Crystal record: CoRhAs2 (P21/m)

The starting structure is a calculated one from the Open Quantum Materials Database.

Method
Our DFT code relaxed the cell in r2SCAN, with our DFT code's soft PAW datasets, plane waves to 500 eV, Gaussian smearing of 0.1 eV. A copy was also relaxed with the hybrid HSE06 (our DFT code) and PBEsol (our DFT code).

Computing times, on virtual CPUs of a shared AMD EPYC server
Method | k-points | One run
r2SCAN (our DFT code) | 7×11×6 | 1.9 min on 1 CPU
PBEsol (our DFT code) | 7×11×6 | 70 s on 1 CPU
mBEEF (VASP) | 7×11×6 | not given
r2SCAN (our DFT code, second run) | 7×11×6 | 1.7 min on 1 CPU
HSE06 (our DFT code) | 6×9×5 | 1.9 min on 6 CPUs
RPA@r2SCAN (VASP) | n/a | not given
PBEsol+DMFT (w2dynamics) | 10×6×6 | not given
One run is the wall time to compute the 8-atom cell from scratch, at fixed geometry with those k-points, plus any analysis of its bands, orbitals and charges, which differs between methods. The RPA's time for a cell covers about twenty starts of its program, on the primitive cell and several k-meshes, which count as one run. DMFT's k-points and times are for primitive cells, which can have fewer atoms, and one run covers its bands and all the iterations of its loop.

The properties listed below are for a state with no moment on Co. HSE06 tends to make a metal's bands too wide and its moments too large, so a GGA is often nearer to measurement. The density of states is a broadened average over interpolated bands, and can be 20% or more from the value at the Fermi level itself.

Structure
data_CoRhAs2
_symmetry_space_group_name_H-M 'P21/m'
_symmetry_Int_Tables_number 11
_cell_length_a 5.473
_cell_length_b 3.531
_cell_length_c 5.95
_cell_angle_alpha 90
_cell_angle_beta 90.23
_cell_angle_gamma 90
loop_
_atom_site_label
_atom_site_fract_x
_atom_site_fract_y
_atom_site_fract_z
Co1 0.0004 0.75 0.3033
As1 0.8173 0.25 0.0906
As2 0.2835 0.25 0.417
Rh1 0.4975 0.75 0.1995

Stability
At 0 K, PBEsol finds no imaginary vibration at the zone centre. The RPA's numerical error is about 5 meV per atom in a crystal with a clear gap and 15 in one without, or at times three times that, so it doesn't resolve smaller differences. Its formation energies count from magnetic elements whose own energies can be 0.1 to 0.2 eV per atom off. In RPA@r2SCAN (VASP), at the r2SCAN geometry, this crystal's formation energy from the elements is −0.370 eV/atom, and another structure, of space group P-3m1, lies 61 meV/atom higher.

Properties
Property | r2SCAN | HSE06 | PBEsol
Formation energy (eV/atom) | −0.353 | −0.390 | −0.425
Volume per atom (Å³) | 14.37 | 14.05 | 14.09
Bulk modulus (GPa) | 171 | n/a | 181
Density of states at E_F (states/eV per atom) | 0.58 | 0.34 | 0.60
Shear modulus (GPa) | 77 | n/a | 77
Debye temperature from elasticity (K) | 400 | n/a | 399

It has no band gap in r2SCAN, and the states at the Fermi level are mainly Co d and Rh d. It has none in HSE06 either. Dynamical mean-field theory (PBEsol+DMFT in w2dynamics; U = 7.3 eV and J = 0.88 eV on Co d; U = 4.5 eV and J = 0.67 eV on Rh d; a static U of 2 eV on As p) describes the paramagnet at 600 K. Such results depend on U and J, and some true Mott insulators stay metals. The paramagnet is a Fermi liquid. It has a mass enhancement of 1.3 and no large unscreened d moment.